Relaxed structures: Fe2Pt

Hydrostatic pressure was applied to Fe2Pt. The atoms and the lattice relaxed at each pressure.

Fe2Pt (C2/m), at 3 GPa, spin-polarized, relaxed in PBEsol (VASP):
{"group": "C2/m", "cell": {"a": 8.924, "b": 2.756, "c": 6.592, "beta": 110.83}, "sites": [["Fe", "2a", 0, 0, 0], ["Fe", "2c", 0, 0, 0.5], ["Fe", "4i", 0.1565, 0.5, 0.3477], ["Pt", "4i", 0.1713, 0.5, 0.8149]]}

Fe2Pt (C2/m), at 6 GPa, spin-polarized, relaxed in PBEsol (VASP):
{"group": "C2/m", "cell": {"a": 8.889, "b": 2.747, "c": 6.553, "beta": 110.79}, "sites": [["Fe", "2a", 0, 0, 0], ["Fe", "2c", 0, 0, 0.5], ["Fe", "4i", 0.1562, 0.5, 0.3478], ["Pt", "4i", 0.1715, 0.5, 0.8149]]}

Fe2Pt (C2/m), at 9 GPa, spin-polarized, relaxed in PBEsol (VASP):
{"group": "C2/m", "cell": {"a": 8.854, "b": 2.738, "c": 6.514, "beta": 110.73}, "sites": [["Fe", "2a", 0, 0, 0], ["Fe", "2c", 0, 0, 0.5], ["Fe", "4i", 0.1558, 0.5, 0.348], ["Pt", "4i", 0.1718, 0.5, 0.8148]]}
